Relaxed structures: In2GaP2As

Films of In2GaP2As with (010) faces were cut to different thicknesses. Each has the bulk's composition, and bare surfaces. Indices refer to the conventional cell of the ordered crystal (Imm2). On the tetragonal axes of the simpler crystal in which P and As aren't told apart, (010) is of the type {100}. The in-plane lattice was held at the bulk's, and all atoms relaxed.

In2GaP2As (Imm2), relaxed in PBE (VASP):
{"group": "Imm2", "cell": {"a": 4.148, "b": 4.165, "c": 17.712}, "sites": [["As", "2b", 0, 0.5, 0.9253], ["Ga", "2a", 0, 0, 0.0038], ["In", "2a", 0, 0, 0.3332], ["In", "2a", 0, 0, 0.6626], ["P", "2b", 0, 0.5, 0.2481], ["P", "2b", 0, 0.5, 0.577]]}

The (010) surface of In2GaP2As (Imm2), 4.2 Å film, relaxed in PBE (VASP):
12
Lattice="17.7125 0 0 0 4.1479 0 0 0 15.0825" pbc="T T F"
As 1.989 0 5.209
P 12.951 0 6.336
Ga 17.615 0 6.461
In 2.791 2.074 6.604
In 14.322 2.074 6.769
P 16.754 2.074 7.309
P 7.898 0 7.773
In 5.466 0 8.314
In 11.647 0 8.479
Ga 8.759 2.074 8.621
P 4.094 2.074 8.747
As 10.845 2.074 9.874

The (010) surface of In2GaP2As (Imm2), 6.2 Å film, relaxed in PBE (VASP):
18
Lattice="17.7125 0 0 0 4.1479 0 0 0 17.165" pbc="T T F"
As 1.259 0 6.265
P 7.489 0 6.304
P 13.317 0 6.251
In 14.643 2.074 6.835
In 2.724 2.074 6.85
Ga 8.588 2.074 6.889
Ga 0.2 0 8.583
In 6.188 0 8.583
In 12.102 0 8.583
P 4.633 2.074 8.583
As 10.416 2.074 8.583
P 16.551 2.074 8.583
In 2.724 2.074 10.315
Ga 8.588 2.074 10.276
In 14.643 2.074 10.33
As 1.259 0 10.901
P 7.489 0 10.861
P 13.317 0 10.914

The (010) surface of In2GaP2As (Imm2), 8.3 Å film, relaxed in PBE (VASP):
24
Lattice="17.7125 0 0 0 4.1479 0 0 0 19.2475" pbc="T T F"
P 13.347 0 6.205
As 1.241 0 6.28
P 7.5 0 6.266
Ga 8.547 2.074 6.946
In 2.633 2.074 7.037
In 14.597 2.074 6.953
In 6.099 0 8.44
In 11.976 0 8.386
Ga 0.078 0 8.492
As 10.339 2.074 8.634
P 4.583 2.074 8.655
P 16.479 2.074 8.662
As 1.483 0 10.613
P 7.623 0 10.586
P 13.439 0 10.592
Ga 8.935 2.074 10.755
In 14.955 2.074 10.807
In 3.119 2.074 10.861
In 11.489 0 12.21
In 5.741 0 12.295
Ga 17.404 0 12.302
P 4.491 2.074 13.043
As 10.097 2.074 12.967
P 16.356 2.074 12.982
